Relaxed structures: SbVS4

In SbVS4, one Sb atom in 4 was replaced by Ge, Hg or Pb. All runs used one cell of 24 atoms, in which the atoms and the lattice relaxed.

Ge substituting for Sb in SbVS4 (P-6m2), 1 in 4, spin-polarized, relaxed in PBE+D3(BJ) (GPAW):
{"group": "P-6m2", "cell": {"a": 6.679, "c": 11.489}, "sites": [["Ge", "1a", 0, 0, 0], ["S", "2g", 0, 0, 0.3775], ["S", "2h", "1/3", "2/3", 0.1506], ["S", "6n", 0.317, 0.1585, 0.1454], ["S", "6n", 0.5, 0.0001, 0.3762], ["Sb", "3j", 0.5005, 0.001, 0], ["V", "1d", "1/3", "2/3", 0.5], ["V", "3k", 0.335, 0.1675, 0.5]]}

Hg substituting for Sb in SbVS4 (P-6m2), 1 in 4, spin-polarized, relaxed in PBE+D3(BJ) (GPAW):
{"group": "P-6m2", "cell": {"a": 6.75, "c": 11.32}, "sites": [["Hg", "1a", 0, 0, 0], ["S", "2g", 0, 0, 0.3751], ["S", "2h", "1/3", "2/3", 0.151], ["S", "6n", 0.0008, 0.5004, 0.3768], ["S", "6n", 0.3422, 0.1711, 0.1513], ["Sb", "3j", 0.5017, 0.0034, 0], ["V", "1d", "1/3", "2/3", 0.5], ["V", "3k", 0.3321, 0.1661, 0.5]]}

Pb substituting for Sb in SbVS4 (P-6m2), 1 in 4, spin-polarized, relaxed in PBE+D3(BJ) (GPAW):
{"group": "P-6m2", "cell": {"a": 6.779, "c": 11.39}, "sites": [["Pb", "1a", 0, 0, 0], ["S", "2g", 0, 0, 0.3768], ["S", "2h", "1/3", "2/3", 0.1516], ["S", "6n", 0.0005, 0.5002, 0.3776], ["S", "6n", 0.3446, 0.1723, 0.1534], ["Sb", "3j", 0.5011, 0.0023, 0], ["V", "1d", "1/3", "2/3", 0.5], ["V", "3k", 0.3331, 0.1666, 0.5]]}
